Monoclinic LaScTa2Se8 from first principles

This crystal was built from LaScTa2O8 (Cm; itself made from LaTaO4 by substitution) by replacing O by Se.

How was it computed?
Our DFT code relaxed the cell in PBE, with our DFT code's soft PAW datasets, plane waves to 420 eV, Gaussian smearing of 0.02 eV. That geometry also served for the hybrid HSE06 (our DFT code). A copy was also relaxed with the machine-learned potential MACE-MPA-0.

Computing times, on virtual CPUs of a shared Intel Xeon (Granite Rapids) server
Method | k-points | One run
PBE (our DFT code) | 5×5×4 | 4.1 min on 2 CPUs
r2SCAN (our DFT code) | 5×5×4 | 1.8 min on 4 CPUs
HSE06 (our DFT code) | 3×3×2 | 11 min on 2 CPUs
MACE-MPA-0 | n/a | under 1 s on 1 CPU
One run is the wall time to compute the 12-atom cell from scratch, at fixed geometry with those k-points, plus any analysis of its bands, orbitals and charges, which differs between methods.

In PBE, the valence edge lies off the points of symmetry and was only roughly located, which at times puts the hole mass 10% or more off.

What does the calculation predict?
Band gap (eV): PBE gives 0.56, HSE06 gives 1.14
Formation energy (eV/atom): PBE gives −1.011, MACE-MPA-0 gives −1.006
Volume per atom (Å³): PBE gives 28.50, MACE-MPA-0 gives 28.01
Bulk modulus (GPa): MACE-MPA-0 gives 35
Harmonic-mean hole mass (m_e): PBE gives 2.44

In PBE the gap is indirect; the valence edge is mainly Se p; the conduction edge is mainly Ta d. Local-orbital PBEsol in the program CP2K disagrees on the band gap, giving 0.12 eV.

What is known of its stability?
At 0 K, MACE-MPA-0 finds no imaginary vibration in a supercell of 24 atoms.

Where are the atoms?
Monoclinic, Cm (No. 8), with a = 19.188 Å, b = 5.082 Å, c = 7.049 Å, β = 95.7°
Se 2a (0.1069, 0, 0.217), 2a (0.9029, 0, 0.649), 2a (0.5265, 0, 0.921), 2a (0.4790, 0, 0.408), 2a (0.2870, 0, 0.534), 2a (0.7176, 0, 0.111), 2a (0.3529, 0, 0.044), 2a (0.6563, 0, 0.612)
Sc 2a (0.7757, 0, 0.457)
La 2a (0.2004, 0, 0.882)
Ta 2a (0.4093, 0, 0.759), 2a (0.5856, 0, 0.273)